Crystal record: Hf3Ti3VN7 (R3m)

The starting structure is that of TiN (Fm-3m), with 1/7 of the Ti replaced by V and 3/7 of the Ti replaced by Hf in one ordered arrangement.

Structure relaxed by r2SCAN in a DFT program. Relaxed separately: the machine-learned potential PET-OMat-S.

Computing times, on virtual CPUs of a shared AMD EPYC server
Method | k-points | One run
r2SCAN | 12×12×12 | 1.8 min on 8 CPUs
r2SCAN+D3(BJ)-ATM+SOC | 12×12×12 | 4.2 min on 8 CPUs
PET-OMat-S | n/a | under 1 s on 1 CPU
One run is the wall time to compute the 14-atom cell from scratch, at fixed geometry with those k-points, plus any analysis of its bands, orbitals and charges, which differs between methods.

The density of states is a broadened average over interpolated bands, and can be 20% or more from the value at the Fermi level itself.

The crystal is trigonal (R3m). Its primitive cell in POSCAR format:
Hf3Ti3VN7
1.0
-3.0839 0 0
1.542 -2.6707 0
1.542 0.8902 17.5019
N Ti V Hf
7 3 1 3
Direct
0.2837 0.6419 0.9256
0.8605 0.9303 0.7908
0.4388 0.2194 0.6582
0.0059 0.503 0.5089
0.5684 0.7842 0.3526
0.1341 0.067 0.2011
0.7085 0.3542 0.0627
0.9974 0.9987 0.996
0.5704 0.2852 0.8556
0.4201 0.71 0.1301
0.1509 0.5755 0.7264
0.7235 0.8617 0.5852
0.2869 0.1434 0.4303
0.8509 0.4254 0.2763

Property | Method and value
Formation energy (eV/atom) | r2SCAN gives −1.767, PET-OMat-S gives −1.655
Bulk modulus (GPa) | PET-OMat-S gives 255
Density of states within 0.4 eV of E_F (states/eV per atom) | r2SCAN gives 0.43

PBEsol+DMFT in the program w2dynamics has no result, as it moved more charge than its fixed density allows.

At 0 K, PBEsol in a DFT program finds no imaginary vibration at the zone centre, though PET-OMat-S finds it unstable, with imaginary vibration in a supercell of 56 atoms (down to 65i cm⁻¹).